Relaxed structures: CsRbFe4As4

Biaxial strain was applied to CsRbFe4As4 in the (100) plane. Positive strain is tensile. Indices refer to the conventional cell of the ordered crystal (Cmmm). On the tetragonal axes of the simpler crystal in which Rb and Cs aren't told apart, (100) is of the type {110}. The atoms and the rest of the lattice relaxed, so that the only stress is the imposed one.

CsRbFe4As4 (Cmmm), -1.2% biaxial strain in the (100) plane, spin-polarized, relaxed in PBE:
{"group": "Cmmm", "cell": {"a": 5.344, "b": 15.086, "c": 5.246}, "sites": [["As", "4i", 0, 0.3429, 0], ["As", "4j", 0, 0.1568, 0.5], ["Cs", "2c", 0, 0.5, 0.5], ["Fe", "8m", 0.25, 0.25, 0.2504], ["Rb", "2a", 0, 0, 0]]}

CsRbFe4As4 (Cmmm), -2.4% biaxial strain in the (100) plane, spin-polarized, relaxed in PBE:
{"group": "Cmmm", "cell": {"a": 5.381, "b": 14.903, "c": 5.182}, "sites": [["As", "4i", 0, 0.3439, 0], ["As", "4j", 0, 0.1556, 0.5], ["Cs", "2c", 0, 0.5, 0.5], ["Fe", "8m", 0.25, 0.25, 0.2506], ["Rb", "2a", 0, 0, 0]]}

CsRbFe4As4 (Cmmm), -3.6% biaxial strain in the (100) plane, spin-polarized, relaxed in PBE:
{"group": "Cmmm", "cell": {"a": 5.42, "b": 14.72, "c": 5.119}, "sites": [["As", "4i", 0, 0.3448, 0], ["As", "4j", 0, 0.1545, 0.5], ["Cs", "2c", 0, 0.5, 0.5], ["Fe", "8m", 0.25, 0.25, 0.2508], ["Rb", "2a", 0, 0, 0]]}

CsRbFe4As4 (Cmmm), -3.6% biaxial strain in the (100) plane, other dimensions held, spin-polarized, relaxed in PBE:
{"group": "Cmmm", "cell": {"a": 5.31, "b": 14.72, "c": 5.119}, "sites": [["As", "4i", 0, 0.3463, 0], ["As", "4j", 0, 0.1533, 0.5], ["Cs", "2c", 0, 0.5, 0.5], ["Fe", "8m", 0.25, 0.25, 0.2506], ["Rb", "2a", 0, 0, 0]]}
